Relaxed structures: SrPdAl3

The outermost plane of Al on both faces of a (100) film of SrPdAl3 was replaced by Mg, Ga or Sn. The film has 30 atoms in its cell. They relaxed, at the in-plane lattice that an earlier step gave it.

A (100) film of SrPdAl3, about 13 Å thick, relaxed in PBEsol:
30
Lattice="10.9371 0 0 0 4.3295 0 0 0 23.8239" pbc="T T F"
Sr 5.438 2.165 6.395
Al 9.841 2.165 6.38
Al 2.632 0 6.519
Pd 1.425 2.165 6.538
Al 8.268 0 6.598
Sr 0.018 0 8.639
Al 4.338 0 8.632
Pd 6.825 0 8.592
Al 8.181 2.165 8.633
Al 2.677 2.165 8.688
Al 2.686 0 10.809
Al 8.124 0 10.757
Sr 5.454 2.165 10.834
Al 9.808 2.165 10.822
Pd 1.39 2.165 10.867
Al 4.339 0 13.002
Pd 6.859 0 12.957
Sr 10.922 0 12.99
Al 8.155 2.165 13.015
Al 2.655 2.165 13.067
Al 8.145 0 15.136
Al 2.713 0 15.191
Pd 1.357 2.165 15.232
Sr 5.486 2.165 15.185
Al 9.807 2.165 15.192
Al 2.8 2.165 17.226
Pd 6.894 0 17.286
Al 8.1 2.165 17.305
Al 4.372 0 17.444
Sr 10.906 0 17.429

A (100) film of SrPdAl3, about 13 Å thick, relaxed in r2SCAN:
30
Lattice="10.9371 0 0 0 4.3295 0 0 0 23.8239" pbc="T T F"
Sr 5.447 2.165 6.294
Al 9.802 2.165 6.334
Al 2.641 0 6.469
Pd 1.416 2.165 6.474
Al 8.261 0 6.563
Sr 0.021 0 8.607
Al 4.328 0 8.579
Pd 6.826 0 8.568
Al 2.679 2.165 8.636
Al 8.193 2.165 8.607
Al 8.13 0 10.747
Al 2.704 0 10.779
Pd 1.401 2.165 10.848
Sr 5.461 2.165 10.82
Al 9.793 2.165 10.816
Al 4.325 0 13.008
Pd 6.87 0 12.975
Sr 10.93 0 13.004
Al 8.173 2.165 13.044
Al 2.662 2.165 13.077
Al 2.724 0 15.217
Al 8.147 0 15.188
Sr 5.489 2.165 15.216
Al 9.796 2.165 15.245
Pd 1.357 2.165 15.256
Al 2.793 2.165 17.261
Pd 6.885 0 17.35
Al 8.11 2.165 17.355
Al 4.334 0 17.49
Sr 10.916 0 17.53

A (100) film of SrPdAl3, about 13 Å thick, with Mg for the outermost Al, relaxed in PBEsol:
30
Lattice="10.9371 0 0 0 4.3295 0 0 0 24.064" pbc="T T F"
Mg 9.865 2.165 6.085
Mg 2.596 0 6.319
Sr 5.548 2.165 6.575
Al 8.15 0 6.763
Pd 1.4 2.165 6.891
Sr 0.016 0 8.742
Al 8.176 2.165 8.735
Al 4.351 0 8.758
Pd 6.826 0 8.801
Al 2.758 2.165 8.92
Al 8.143 0 10.941
Al 9.793 2.165 10.925
Al 2.675 0 10.957
Pd 1.364 2.165 10.977
Sr 5.445 2.165 10.969
Al 4.324 0 13.139
Pd 6.832 0 13.087
Sr 10.914 0 13.095
Al 2.675 2.165 13.123
Al 8.143 2.165 13.107
Al 8.227 0 15.144
Al 2.708 0 15.329
Pd 1.357 2.165 15.263
Sr 5.484 2.165 15.322
Al 9.819 2.165 15.306
Pd 6.868 0 17.173
Al 2.681 2.165 17.301
Sr 0.079 0 17.489
Mg 8.065 2.165 17.745
Mg 4.396 0 17.979

A (100) film of SrPdAl3, about 13 Å thick, with Ga for the outermost Al, relaxed in PBEsol:
30
Lattice="10.9371 0 0 0 4.3295 0 0 0 24.064" pbc="T T F"
Sr 5.389 2.165 6.535
Ga 2.69 0 6.618
Ga 9.806 2.165 6.587
Al 8.301 0 6.709
Pd 1.429 2.165 6.684
Sr 0.045 0 8.722
Pd 6.818 0 8.682
Al 4.324 0 8.767
Al 2.672 2.165 8.827
Al 8.163 2.165 8.768
Al 2.686 0 10.946
Al 8.121 0 10.856
Al 9.818 2.165 10.924
Pd 1.393 2.165 11.004
Sr 5.449 2.165 10.959
Al 4.349 0 13.14
Pd 6.861 0 13.06
Sr 10.918 0 13.105
Al 8.155 2.165 13.118
Al 2.652 2.165 13.208
Al 8.141 0 15.237
Al 2.695 0 15.296
Sr 5.513 2.165 15.342
Al 9.792 2.165 15.297
Pd 1.35 2.165 15.382
Pd 6.897 0 17.38
Al 2.833 2.165 17.355
Ga 8.158 2.165 17.446
Ga 4.338 0 17.477
Sr 10.857 0 17.529

A (100) film of SrPdAl3, about 13 Å thick, with Ga for the outermost Al, relaxed in r2SCAN:
30
Lattice="10.9371 0 0 0 4.3295 0 0 0 24.064" pbc="T T F"
Sr 5.398 2.165 6.433
Ga 9.753 2.165 6.54
Ga 2.706 0 6.565
Pd 1.417 2.165 6.629
Al 8.292 0 6.662
Sr 0.046 0 8.684
Al 4.318 0 8.712
Pd 6.824 0 8.656
Al 2.677 2.165 8.779
Al 8.174 2.165 8.752
Al 8.129 0 10.847
Al 2.706 0 10.911
Sr 5.458 2.165 10.945
Al 9.805 2.165 10.922
Pd 1.403 2.165 10.984
Al 4.337 0 13.142
Pd 6.872 0 13.08
Sr 10.927 0 13.119
Al 2.66 2.165 13.217
Al 8.174 2.165 13.153
Al 2.705 0 15.312
Al 8.146 0 15.285
Pd 1.355 2.165 15.408
Sr 5.514 2.165 15.38
Al 9.786 2.165 15.352
Pd 6.885 0 17.435
Al 2.824 2.165 17.402
Ga 4.285 0 17.524
Ga 8.175 2.165 17.499
Sr 10.866 0 17.631

A (100) film of SrPdAl3, about 13 Å thick, with Sn for the outermost Al, relaxed in PBEsol:
30
Lattice="10.9371 0 0 0 4.3295 0 0 0 24.064" pbc="T T F"
Sn 9.683 2.165 6.292
Sn 2.822 0 6.401
Sr 5.471 2.165 6.53
Al 8.13 0 6.72
Pd 1.382 2.165 6.656
Sr 0.035 0 8.688
Al 4.339 0 8.777
Pd 6.821 0 8.769
Al 2.694 2.165 8.77
Al 8.166 2.165 8.802
Al 8.15 0 10.911
Al 9.849 2.165 10.932
Al 2.694 0 10.969
Pd 1.417 2.165 10.953
Sr 5.452 2.165 10.955
Al 4.38 0 13.132
Pd 6.885 0 13.111
Sr 10.921 0 13.109
Al 8.162 2.165 13.095
Al 2.681 2.165 13.153
Al 2.698 0 15.262
Al 8.163 0 15.294
Pd 1.352 2.165 15.295
Al 9.808 2.165 15.287
Sr 5.503 2.165 15.376
Al 2.662 2.165 17.344
Pd 6.851 0 17.408
Sr 0.003 0 17.534
Sn 8.29 2.165 17.663
Sn 4.215 0 17.772

A (100) film of SrPdAl3, about 13 Å thick, with Sn for the outermost Al, relaxed in r2SCAN:
30
Lattice="10.9371 0 0 0 4.3295 0 0 0 24.064" pbc="T T F"
Sn 9.64 2.165 6.23
Sn 2.83 0 6.348
Sr 5.482 2.165 6.424
Pd 1.371 2.165 6.603
Al 8.125 0 6.712
Sr 0.038 0 8.654
Al 4.327 0 8.732
Al 2.702 2.165 8.72
Pd 6.819 0 8.763
Al 8.175 2.165 8.779
Al 8.164 0 10.913
Pd 1.427 2.165 10.926
Sr 5.457 2.165 10.947
Al 9.835 2.165 10.921
Al 2.713 0 10.956
Al 4.366 0 13.143
Pd 6.895 0 13.138
Sr 10.926 0 13.117
Al 8.181 2.165 13.108
Al 2.695 2.165 13.151
Al 2.706 0 15.285
Al 8.17 0 15.344
Pd 1.351 2.165 15.301
Al 9.796 2.165 15.332
Sr 5.506 2.165 15.41
Al 2.656 2.165 17.352
Pd 6.839 0 17.461
Sr 0.014 0 17.64
Sn 8.299 2.165 17.716
Sn 4.171 0 17.834
